Relaxed structures: InGaTe3

One point defect at a time was put into InGaTe3: In vacancy; Ga-on-In antisite; Te vacancy (next to 2 Ga and 1 In). The perfect cell has 30 atoms. Its lattice was held, and the atoms relaxed.

InGaTe3 (P1), relaxed in r2SCAN:
30
Lattice="4.1255 -3.1289 8.1835 -2.7245 6.2577 8.1678 -6.8499 -9.3866 -0.0157" pbc="T T T"
Te -4.954 -6.325 0.722
Te -0.504 0.113 2.124
Ga -5.491 -4.649 2.743
Te -3.327 -3.295 3.527
Te -6.247 -6.424 4.626
Te 0.603 -3.295 4.641
Ga -4.083 -7.778 5.409
Ga -4.083 -1.521 5.409
Te -2.221 -6.145 6.044
Te -2.221 0.113 6.044
In -6.96 -4.617 6.725
In -0.11 -1.488 6.741
Te -4.62 -9.454 7.43
Te -4.62 -3.197 7.43
Te -0.829 -3.196 8.906
Te -0.829 3.062 8.906
In -5.339 -7.747 9.594
In 1.511 -4.618 9.61
In -5.339 -1.489 9.594
Te -3.229 -6.145 10.291
Te -3.229 0.113 10.291
Ga -1.366 -1.52 10.927
Ga -1.366 4.738 10.927
Te -6.052 -3.295 11.695
Te 0.798 -0.166 11.71
Te -2.121 -3.295 12.809
Ga 0.042 1.608 13.592
Te -4.945 -6.145 14.212
In -2.834 -1.488 14.909
Te -0.494 -0.068 15.613

InGaTe3 (P1), relaxed in PBEsol:
30
Lattice="4.0385 -3.0455 8.0859 -2.6813 6.0909 8.0776 -6.7198 -9.1364 -0.0083" pbc="T T T"
Te -4.954 -6.208 0.689
Te -0.509 0.21 2.099
Ga -5.404 -4.523 2.718
Te -3.196 -3.264 3.507
Te -6.205 -6.309 4.563
Te 0.515 -3.263 4.572
Ga -3.998 -7.569 5.352
Ga -3.998 -1.478 5.352
Te -2.173 -5.882 5.978
Te -2.173 0.209 5.978
In -6.821 -4.487 6.663
In -0.101 -1.442 6.671
Te -4.447 -9.255 7.381
Te -4.447 -3.164 7.381
Te -0.915 -3.163 8.775
Te -0.915 2.928 8.775
In -5.261 -7.533 9.484
In 1.459 -4.488 9.493
In -5.261 -1.442 9.484
Te -3.19 -5.881 10.176
Te -3.19 0.21 10.176
Ga -1.365 -1.478 10.804
Ga -1.365 4.613 10.804
Te -5.877 -3.264 11.584
Te 0.843 -0.218 11.592
Te -2.166 -3.263 12.649
Ga 0.041 1.567 13.437
Te -4.855 -5.882 14.055
In -2.782 -1.442 14.749
Te -0.408 -0.118 15.466

InGaTe3 (P1), relaxed in r2SCAN+D4:
30
Lattice="4.0944 -3.0953 8.1377 -2.7053 6.1905 8.1228 -6.7997 -9.2858 -0.0149" pbc="T T T"
Te -4.946 -6.274 0.709
Te -0.506 0.144 2.109
Ga -5.46 -4.599 2.728
Te -3.284 -3.278 3.51
Te -6.22 -6.373 4.598
Te 0.579 -3.278 4.613
Ga -4.046 -7.694 5.381
Ga -4.046 -1.504 5.381
Te -2.199 -6.046 6.013
Te -2.199 0.144 6.013
In -6.906 -4.565 6.691
In -0.106 -1.47 6.706
Te -4.559 -9.37 7.399
Te -4.559 -3.179 7.399
Te -0.851 -3.179 8.846
Te -0.851 3.012 8.846
In -5.305 -7.661 9.54
In -5.305 -1.47 9.54
In 1.495 -4.566 9.555
Te -3.212 -6.046 10.232
Te -3.212 0.144 10.232
Ga -1.365 -1.504 10.865
Ga -1.365 4.687 10.865
Te -5.989 -3.278 11.633
Te 0.81 -0.183 11.648
Te -2.126 -3.278 12.736
Ga 0.049 1.592 13.518
Te -4.905 -6.046 14.136
In -2.811 -1.47 14.828
Te -0.465 -0.084 15.537

A neutral In vacancy in InGaTe3 (P1), 30-atom cell, relaxed in r2SCAN:
29
Lattice="4.1255 -3.1289 8.1835 -2.7245 6.2577 8.1678 -6.8499 -9.3866 -0.0157" pbc="T T T"
Te -4.792 -5.918 0.538
Te -0.523 0.137 1.92
Ga -5.414 -4.643 2.721
Te -3.257 -3.258 3.518
Te -6.237 -6.41 4.584
Te 0.631 -3.204 4.697
Ga -4.058 -7.801 5.186
Te -1.753 -6.561 5.39
Ga -4.029 -1.513 5.385
Te -2.232 0.152 6.231
In -6.887 -4.658 6.755
In -0.011 -1.36 6.785
Te -4.461 -9.315 7.386
Te -4.569 -3.192 7.478
Te -0.89 2.988 8.866
Te -0.822 -3.038 8.963
In 1.479 -4.671 9.482
In -5.669 -1.523 9.505
In -5.337 -7.716 9.616
Te -3.274 -6.111 10.533
Te -3.549 -0.106 10.931
Ga -1.481 4.695 10.855
Ga -1.328 -1.674 11.2
Te -6.137 -3.419 11.571
Te 0.775 -0.105 11.749
Te -2.046 -3.308 13.065
Ga 0.033 1.597 13.731
Te -4.864 -6.137 14.197
Te -0.938 -0.061 15.45

A neutral In vacancy in InGaTe3 (P1), 30-atom cell, relaxed in PBEsol:
29
Lattice="4.0385 -3.0455 8.0859 -2.6813 6.0909 8.0776 -6.7198 -9.1364 -0.0083" pbc="T T T"
Te -0.498 0.23 1.762
Ga -5.324 -4.492 2.704
Te -3.119 -3.211 3.516
Te -6.195 -6.312 4.491
Te 0.536 -3.126 4.622
Ga -3.968 -7.589 5.142
Te -1.638 -6.401 5.354
Ga -3.944 -1.474 5.362
Te -2.257 0.237 6.343
In -6.785 -4.552 6.662
In -0.015 -1.298 6.745
Te -4.276 -9.124 7.339
Te -4.44 -3.18 7.42
Te -0.658 -8.719 8.54
Te -0.96 2.842 8.732
Te -0.895 -3.039 8.844
In 1.445 -4.565 9.361
In -5.557 -1.464 9.378
In -5.233 -7.499 9.507
Te -3.266 -5.842 10.557
Ga -1.483 4.59 10.698
Te -3.469 -0.019 10.784
Ga -1.317 -1.643 11.062
Te -5.977 -3.362 11.437
Te 0.834 -0.168 11.624
Te -2.084 -3.23 12.967
Ga 0.006 1.554 13.549
Te -4.792 -5.88 13.998
Te -0.968 -0.142 15.243

A neutral In vacancy in InGaTe3 (P1), 30-atom cell, relaxed in r2SCAN+D4:
29
Lattice="4.0944 -3.0953 8.1377 -2.7053 6.1905 8.1228 -6.7997 -9.2858 -0.0149" pbc="T T T"
Te -0.528 0.174 1.919
Ga -5.383 -4.594 2.695
Te -3.221 -3.237 3.502
Te -6.212 -6.362 4.549
Te 0.607 -3.179 4.673
Ga -4.02 -7.716 5.163
Te -1.725 -6.471 5.374
Ga -4.002 -1.505 5.367
Te -2.231 0.177 6.223
In -6.852 -4.611 6.714
In -0.012 -1.336 6.754
Te -4.405 -9.227 7.356
Te -4.512 -3.196 7.441
Te -0.667 -8.95 8.644
Te -0.924 2.936 8.811
Te -0.84 -3.026 8.905
In 1.471 -4.621 9.429
In -5.614 -1.51 9.443
In -5.305 -7.619 9.56
Te -3.243 -6.008 10.446
Ga -1.48 4.653 10.794
Te -3.516 -0.074 10.863
Ga -1.319 -1.656 11.135
Te -6.071 -3.397 11.509
Te 0.796 -0.119 11.685
Te -2.056 -3.28 13.001
Ga 0.037 1.581 13.656
Te -4.834 -6.036 14.126
Te -0.904 -0.094 15.374

A neutral Ga-on-In antisite in InGaTe3 (P1), 30-atom cell, relaxed in r2SCAN:
30
Lattice="4.1255 -3.1289 8.1835 -2.7245 6.2577 8.1678 -6.8499 -9.3866 -0.0157" pbc="T T T"
Te -4.9 -6.239 0.615
Te -0.518 0.106 2.09
Ga -5.468 -4.636 2.702
Te -3.342 -3.268 3.545
Te -6.158 -6.432 4.602
Te 0.586 -3.283 4.642
Ga -4.001 -7.793 5.423
Ga -4.107 -1.49 5.431
Te -2.214 0.123 6.038
Te -2.053 -6.251 6.097
In -6.964 -4.633 6.69
In -0.118 -1.487 6.763
Te -4.613 -9.456 7.439
Te -4.626 -3.209 7.416
Te -0.853 -3.188 8.941
Te -0.834 3.064 8.894
In -5.345 -7.74 9.596
In 1.491 -4.632 9.597
In -5.346 -1.48 9.565
Te -3.243 -6.141 10.338
Te -3.241 0.126 10.268
Ga -1.375 4.743 10.92
Ga -1.394 -1.504 10.961
Te -6.046 -3.295 11.665
Te 0.789 -0.17 11.709
Te -2.153 -3.207 12.926
Ga -0.002 1.574 13.59
Te -4.989 -6.187 14.231
Ga -2.8 -1.504 14.924
Te -0.621 -0.124 15.585

A neutral Ga-on-In antisite in InGaTe3 (P1), 30-atom cell, relaxed in PBEsol:
30
Lattice="4.0385 -3.0455 8.0859 -2.6813 6.0909 8.0776 -6.7198 -9.1364 -0.0083" pbc="T T T"
Te -4.891 -6.124 0.585
Te -0.519 0.206 2.066
Ga -5.384 -4.51 2.676
Te -3.212 -3.239 3.526
Te -6.124 -6.315 4.537
Te 0.496 -3.252 4.57
Ga -3.924 -7.577 5.365
Ga -4.019 -1.452 5.375
Te -2.011 -5.983 6.024
Te -2.164 0.214 5.972
In -6.831 -4.497 6.625
In -0.107 -1.444 6.695
Te -4.442 -9.251 7.392
Te -4.455 -3.18 7.365
Te -0.934 -3.161 8.811
Te -0.925 2.935 8.76
In -5.271 -7.521 9.486
In 1.448 -4.504 9.48
In -5.26 -1.439 9.461
Te -3.192 0.218 10.15
Te -3.207 -5.875 10.231
Ga -1.385 -1.466 10.836
Ga -1.374 4.62 10.797
Te -5.872 -3.264 11.56
Te 0.838 -0.22 11.59
Te -2.192 -3.175 12.764
Ga -0.005 1.532 13.434
Te -4.908 -5.919 14.077
Ga -2.757 -1.459 14.76
Te -0.537 -0.177 15.435

A neutral Ga-on-In antisite in InGaTe3 (P1), 30-atom cell, relaxed in r2SCAN+D4:
30
Lattice="4.0944 -3.0953 8.1377 -2.7053 6.1905 8.1228 -6.7997 -9.2858 -0.0149" pbc="T T T"
Te -4.89 -6.191 0.601
Te -0.518 0.139 2.076
Ga -5.436 -4.587 2.685
Te -3.298 -3.253 3.53
Te -6.135 -6.381 4.573
Te 0.562 -3.265 4.613
Ga -3.967 -7.706 5.394
Ga -4.069 -1.476 5.403
Te -2.193 0.152 6.007
Te -2.034 -6.15 6.064
In -6.912 -4.579 6.654
In -0.114 -1.469 6.729
Te -4.554 -9.368 7.409
Te -4.564 -3.196 7.384
Te -0.858 3.016 8.834
Te -0.872 -3.172 8.883
In -5.311 -7.651 9.542
In 1.48 -4.581 9.543
In -5.309 -1.464 9.51
Te -3.223 0.155 10.211
Te -3.224 -6.042 10.28
Ga -1.391 -1.488 10.9
Ga -1.374 4.693 10.858
Te -5.983 -3.277 11.605
Te 0.803 -0.185 11.647
Te -2.158 -3.19 12.852
Ga 0.004 1.557 13.517
Te -4.951 -6.087 14.153
Ga -2.781 -1.487 14.842
Te -0.593 -0.141 15.508

A neutral Te vacancy (next to 2 Ga and 1 In) in InGaTe3 (P1), 30-atom cell, relaxed in r2SCAN:
29
Lattice="4.1255 -3.1289 8.1835 -2.7245 6.2577 8.1678 -6.8499 -9.3866 -0.0157" pbc="T T T"
Te -4.713 -6.503 0.917
Te -0.368 0.221 1.865
Ga -5.408 -4.755 2.704
Te -3.377 -3.234 3.551
Te 0.727 -3.02 4.333
Te -6.279 -6.334 4.635
Ga -3.954 -7.71 5.281
Ga -4.12 -1.569 5.575
Te -2.232 0.119 6.025
In -6.926 -4.419 6.595
In -0.107 -1.504 6.609
Te -2.318 -6.238 6.98
Te -4.592 -9.5 7.24
Te -4.777 -3.042 7.62
Te -0.878 3.206 8.736
Te -0.774 -3.137 8.894
In -5.54 -7.857 9.306
In 1.586 -4.535 9.661
Te -3.171 -6.263 9.775
Te -3.699 -0.344 10.644
Ga -7.791 -4.285 10.657
In -5.872 -2.209 10.902
Ga -1.469 -1.533 10.942
Te 0.711 -0.125 11.575
Te -2.11 -3.285 12.898
Ga 0.003 1.744 13.378
Te -4.799 -6.059 13.505
In -2.64 -1.619 15.158
Te -0.441 0.14 15.513

A neutral Te vacancy (next to 2 Ga and 1 In) in InGaTe3 (P1), 30-atom cell, relaxed in PBEsol:
29
Lattice="4.0385 -3.0455 8.0859 -2.6813 6.0909 8.0776 -6.7198 -9.1364 -0.0083" pbc="T T T"
Te -4.64 -6.34 0.921
Te -0.323 0.281 1.735
Ga -5.36 -4.649 2.75
Te -3.282 -3.185 3.583
Te 0.659 -2.978 4.217
Te -6.205 -6.333 4.603
Ga -3.793 -7.465 5.32
Ga -4.06 -1.461 5.514
Te -2.146 0.218 5.945
In -6.748 -4.353 6.495
In -0.085 -1.494 6.535
Te -2.383 -5.934 7.064
Te -4.388 -9.35 7.191
Te -4.718 -2.886 7.605
Te -0.937 3.084 8.62
Te -0.83 -3.133 8.772
In -5.46 -7.714 9.196
In 1.558 -4.436 9.554
Te -3.295 -6.042 10.015
Te -3.634 -0.264 10.223
Ga -7.599 -4.157 10.552
Ga -1.468 -1.473 10.777
In -5.721 -2.094 10.873
Te 0.777 -0.249 11.445
Te -2.185 -3.163 12.736
Te -4.619 -5.873 13.118
Ga 0.009 1.659 13.149
In -2.711 -1.468 14.989
Te -0.373 0.099 15.319

A neutral Te vacancy (next to 2 Ga and 1 In) in InGaTe3 (P1), 30-atom cell, relaxed in r2SCAN+D4:
29
Lattice="4.0944 -3.0953 8.1377 -2.7053 6.1905 8.1228 -6.7997 -9.2858 -0.0149" pbc="T T T"
Te -4.698 -6.438 0.902
Te -0.365 0.235 1.85
Ga -5.391 -4.703 2.697
Te -3.342 -3.223 3.557
Te 0.701 -3.014 4.296
Te -6.256 -6.292 4.616
Ga -3.913 -7.628 5.245
Ga -4.088 -1.541 5.555
Te -2.206 0.15 6.004
In -6.883 -4.373 6.567
In -0.096 -1.493 6.569
Te -2.318 -6.132 6.932
Te -4.517 -9.428 7.2
Te -4.738 -3.007 7.607
Te -0.897 3.144 8.684
Te -0.784 -3.117 8.84
In -5.489 -7.785 9.249
In 1.572 -4.498 9.621
Te -3.168 -6.16 9.751
Ga -7.727 -4.248 10.603
Te -3.664 -0.288 10.576
In -5.811 -2.18 10.823
Ga -1.454 -1.504 10.874
Te 0.742 -0.15 11.516
Te -2.116 -3.257 12.813
Ga 0.01 1.717 13.302
Te -4.759 -5.965 13.407
In -2.647 -1.586 15.058
Te -0.424 0.12 15.434
